Ba3Au3In6SiGe2 (Fmm2)

Ba3Au3In6SiGe2 was modelled from BaAuIn2Ge (I4mm) by replacing 33.3% of the Ge by Si in an ordered pattern.

VASP relaxed the cell in r2SCAN, with PBE PAW potentials (Si, Ge_d, In_d, Ba_sv_GW, Au), a 520 eV cutoff, Gaussian smearing of 0.1 eV. A copy was also relaxed with PBEsol (GPAW) and the machine-learned potential PET-OMat-S.

Computing times, on virtual CPUs of a shared Intel Xeon server
Method | k-points | One run
r2SCAN (VASP) | 6×6×6 | not given
r2SCAN (GPAW) | 6×6×6 | 29 min on 8 CPUs
PBEsol (GPAW) | 6×6×6 | 8.2 min on 8 CPUs
PET-OMat-S | n/a | under 1 s on 1 CPU
One run is the wall time to compute the 15-atom cell from scratch, at fixed geometry with those k-points, plus any analysis of its bands, orbitals and charges, which differs between methods.

The density of states is a broadened average over interpolated bands, and can be 20% or more from the value at the Fermi level itself. The k-mesh alone can make changes of about 3% in the density of states, so its trend here is hardly resolved.

The crystal is orthorhombic (Fmm2). Its primitive cell in POSCAR format:
Ba3Au3In6SiGe2
1.0
-4.6903 -4.6903 0
2.3452 2.3452 -5.84
9.379 -4.6887 0
Si Ge In Ba Au
1 2 6 3 3
Direct
0.4015 0.803 0
0.735 0.8024 0.6676
0.0674 0.8024 0.3324
0.4206 0.5062 0.8365
0.7522 0.5045 0.5
0.0856 0.5062 0.1635
0.9221 0.5062 0.8365
0.2522 0.5045 0.5
0.5842 0.5062 0.1635
0.9995 0.999 0
0.3329 0.9992 0.6666
0.6663 0.9992 0.3334
0.9552 0.2425 0.668
0.2872 0.2425 0.332
0.6125 0.225 0

Property | r2SCAN | PBEsol | PET-OMat-S
Formation energy (eV/atom) | −0.583 | −0.534 | −0.504
Volume per atom (Å³) | 25.69 | 24.93 | 26.48
Bulk modulus (GPa) | n/a | n/a | 49
Density of states within 0.4 eV of E_F (states/eV per atom) | 0.33 | 0.36 | n/a

It has no band gap in r2SCAN.

At 0 K, PET-OMat-S finds no imaginary vibration in a supercell of 60 atoms.